Hexagonal Hf6GaP2 from first principles

The starting structure is a calculated one from the Alexandria database (agm002350302).

Method
The geometry is from r2SCAN (our DFT code, 500 eV cutoff) under symmetry constraints. Values from PBEsol (our DFT code) and the machine-learned potential SevenNet-0 follow a separate relaxation.

Computing times, on virtual CPUs of a shared AMD EPYC server
Method | k-points | One run
r2SCAN (our DFT code) | 5×5×9 | 64 s on 1 CPU
r2SCAN (VASP) | 5×5×9 | not given
PBEsol (our DFT code) | 5×5×9 | 39 s on 1 CPU
r2SCAN+SOC (our DFT code) | 5×5×9 | 74 s on 2 CPUs
HSE06 (our DFT code) | 5×5×9 | 73 s on 8 CPUs
HISS (our DFT code) | 5×5×9 | 68 s on 8 CPUs
SevenNet-0 | n/a | under 1 s on 1 CPU
One run is the wall time to compute the 9-atom cell from scratch, at fixed geometry with those k-points, plus any analysis of its bands, orbitals and charges, which differs between methods.

The formation energy's elemental references include orthorhombic P. The density of states is a broadened average over interpolated bands, and can be 20% or more from the value at the Fermi level itself.

Structure
The crystal is hexagonal (P-62m). Its primitive cell in POSCAR format:
Hf6GaP2
1.0
7.1482 0 0
-3.5741 6.1905 0
0 0 3.755
P Ga Hf
2 1 6
Direct
0.3333 0.6667 0.5
0.6667 0.3333 0.5
0 0 0
0.4122 0 0
0.5878 0.5878 0
0 0.4122 0
0.7428 0 0.5
0.2572 0.2572 0.5
0 0.7428 0.5

Properties
Property | r2SCAN | PBEsol | SevenNet-0
Formation energy (eV/atom) | −0.835 | −0.819 | −0.754
Volume per atom (Å³) | 18.46 | 18.05 | 18.68
Bulk modulus (GPa) | n/a | 150 | 138
Density of states at E_F (states/eV per atom) | 0.25 | 0.26 | n/a
Shear modulus (GPa) | n/a | 84 | 41
Debye temperature from elasticity (K) | n/a | 330 | 233
Highest phonon at Γ (cm⁻¹) | n/a | 311 | 287

It has no band gap in r2SCAN, and the states at the Fermi level are mainly Hf d. It has none in HSE06 or HISS either.

Stability
At 0 K, PBEsol finds no imaginary vibration at the zone centre.